AgCu4NiAl2 (Pm)

AgCu4NiAl2 was modelled from AgCu4NiSn2 (Pm; itself made from Cu3Sn by substitution) by replacing Sn by Al.

Method
The geometry is from r2SCAN (VASP, 500 eV cutoff) under symmetry constraints. Values from the machine-learned potential PET-OMat-S follow a separate relaxation.

Computing times, on virtual CPUs of a shared Intel Xeon server
Method | k-points | One run
r2SCAN (VASP) | 8×9×8 | 3.7 min on 12 CPUs
SCAN (VASP) | 8×9×8 | 8.5 min on 6 CPUs
PET-OMat-S | n/a | under 1 s on 1 CPU
One run is the wall time to compute the 8-atom cell from scratch, at fixed geometry with those k-points, plus any analysis of its bands, orbitals and charges, which differs between methods.

The properties listed below are for a state with no moment on Ni. The density of states is a broadened average over interpolated bands, and can be 20% or more from the value at the Fermi level itself.

Structure
data_AgCu4NiAl2
_symmetry_space_group_name_H-M 'Pm'
_symmetry_Int_Tables_number 6
_cell_length_a 5.19
_cell_length_b 4.234
_cell_length_c 5.254
_cell_angle_alpha 90
_cell_angle_beta 118.79
_cell_angle_gamma 90
loop_
_atom_site_label
_atom_site_fract_x
_atom_site_fract_y
_atom_site_fract_z
Ni1 0.183 0.5 0.3545
Cu1 0.84 0 0.6655
Cu2 0.6645 0.5 0.8277
Cu3 0.1663 0.5 0.8421
Cu4 0.3272 0 0.1569
Ag1 0.8309 0 0.1584
Al1 0.6575 0.5 0.3428
Al2 0.3306 0 0.6523

Stability
At 0 K, PET-OMat-S finds no imaginary vibration in a supercell of 64 atoms.

Properties
Property | Method and value
Formation energy (eV/atom) | r2SCAN gives −0.161, PET-OMat-S gives −0.169
Volume per atom (Å³) | r2SCAN gives 12.65, PET-OMat-S gives 12.99
Bulk modulus (GPa) | PET-OMat-S gives 132
Density of states at E_F (states/eV per atom) | r2SCAN gives 0.34

It has no band gap in r2SCAN.